Relaxed structures: PtCu

Films of PtCu with (11-20) faces were cut to different thicknesses. Each has the bulk's composition, and bare surfaces. Indices refer to the conventional cell of the ordered crystal (R-3m). On the cubic axes of the simpler crystal in which Cu and Pt aren't told apart, (11-20) is of the type {110}. The in-plane lattice was held at the bulk's, and all atoms relaxed.

The (11-20) surface of PtCu (R-3m), 5.5 Å film, relaxed in PBE:
8
Lattice="4.6026 0.0057 0 -1.6306 4.4474 0 0 0 17.1082" pbc="T T F"
Pt -0.815 2.224 6.55
Cu 2.301 0.003 6.674
Pt 0 0 7.83
Cu 1.486 2.227 7.786
Cu 2.301 0.003 9.322
Pt -0.815 2.224 9.278
Cu 1.486 2.227 10.434
Pt 0 0 10.559

The (11-20) surface of PtCu (R-3m), 6.8 Å film, relaxed in PBE:
10
Lattice="4.6026 0.0057 0 -1.6306 4.4474 0 0 0 18.4776" pbc="T T F"
Pt -0.815 2.224 6.606
Cu 2.301 0.003 6.666
Pt 0 0 7.825
Cu 1.486 2.227 7.828
Cu 2.301 0.003 9.239
Pt -0.815 2.224 9.239
Cu 1.486 2.227 10.65
Pt 0 0 10.653
Cu 2.301 0.003 11.812
Pt -0.815 2.224 11.871

The (11-20) surface of PtCu (R-3m), 8.2 Å film, relaxed in PBE:
12
Lattice="4.6026 0.0057 0 -1.6306 4.4474 0 0 0 19.847" pbc="T T F"
Pt -0.815 2.224 6.581
Cu 2.301 0.003 6.665
Pt 0 0 7.845
Cu 1.486 2.227 7.818
Pt -0.815 2.224 9.238
Cu 2.301 0.003 9.275
Pt 0 0 10.609
Cu 1.486 2.227 10.572
Cu 2.301 0.003 12.029
Pt -0.815 2.224 12.002
Cu 1.486 2.227 13.182
Pt 0 0 13.266

The (11-20) surface of PtCu (R-3m), 9.6 Å film, relaxed in PBE:
14
Lattice="4.6026 0.0057 0 -1.6306 4.4474 0 0 0 21.2164" pbc="T T F"
Pt -0.815 2.224 6.597
Cu 2.301 0.003 6.662
Pt 0 0 7.826
Cu 1.486 2.227 7.828
Cu 2.301 0.003 9.259
Pt -0.815 2.224 9.258
Pt 0 0 10.608
Cu 1.486 2.227 10.608
Cu 2.301 0.003 11.958
Pt -0.815 2.224 11.959
Pt 0 0 13.39
Cu 1.486 2.227 13.388
Cu 2.301 0.003 14.554
Pt -0.815 2.224 14.62
